Ag2CaGeS2Se2 (Fmm2)

Ag2CaGeS2Se2 was built from Ag2CdSiS2Se2 (Fmm2) by replacing Si by Ge, then replacing Cd by Ca.

The geometry is from HSE06 (VASP, 500 eV cutoff) under symmetry constraints. Single-point runs followed with mBEEF (VASP) and evGW0@r2SCAN (VASP). Values from r2SCAN (VASP) follow a separate relaxation.

Computing times, on virtual CPUs of a shared Intel Xeon server
Method | k-points | One run
HSE06 (VASP) | 3×3×3 | 7.1 min on 8 CPUs
r2SCAN (VASP) | 5×5×5 | 7.2 min on 2 CPUs
mBEEF (VASP) | 5×5×5 | 15 min on 1 CPU
G0W0@r2SCAN (VASP) | 3×3×3 | 19 min on 16 CPUs
evGW0@r2SCAN (VASP) | 2×2×2 | 16 min on 16 CPUs
One run is the wall time to compute the 8-atom cell from scratch, at fixed geometry with those k-points, plus any analysis of its bands, orbitals and charges, which differs between methods. Semilocal runs correct the energies, forces and stresses of HSE06 (VASP) for a coarse k-mesh, and a single run's time leaves them out.

The cell's proportions changed by 29% as it relaxed. The evGW0@r2SCAN gap is rough, as its basis and k-mesh aren't fully converged. The formation energy's elemental references include the S8 molecule. mBEEF is a meta-GGA that was fitted to molecules, solids and adsorption together. mBEEF typically makes a semiconductor's gap 0.5 eV too narrow. The HSE06 k-mesh is coarse, which can put its gap about 0.05 eV off.

The crystal is orthorhombic, Fmm2 (No. 42), with a = 8.691 Å, b = 8.806 Å, c = 10.759 Å. Its sites are Ge 4a (0, 0, 0.2608); S 8c (0, 0.206, 0.3801); Se 8d (0.222, 0, 0.1354); Ag 8b (1/4, 1/4, 0.4988); Ca 4a (0, 0, 0.7862). Ca has 2 S at 2.78 and 2 Se at 2.91 Å; Ag has 2 S at 2.55 and 2 Se at 2.66 Å; Ge has 2 S at 2.22 and 2 Se at 2.35 Å.

Band gap (eV): HSE06 gives 2.15, r2SCAN gives 1.41, mBEEF gives 1.63, evGW0@r2SCAN gives 2.36
Formation energy (eV/atom): HSE06 gives −0.753, r2SCAN gives −0.757
Volume per atom (Å³): HSE06 gives 25.73, r2SCAN gives 25.21
Harmonic-mean electron mass (m_e): r2SCAN gives 0.214
Harmonic-mean hole mass (m_e): r2SCAN gives 0.65

In HSE06 the gap is direct; the valence edge is mainly Se p and Ag d. The machine-learned potential MACE-MPA-0+D3(BJ) has no result, as it relaxes the crystal to another structure.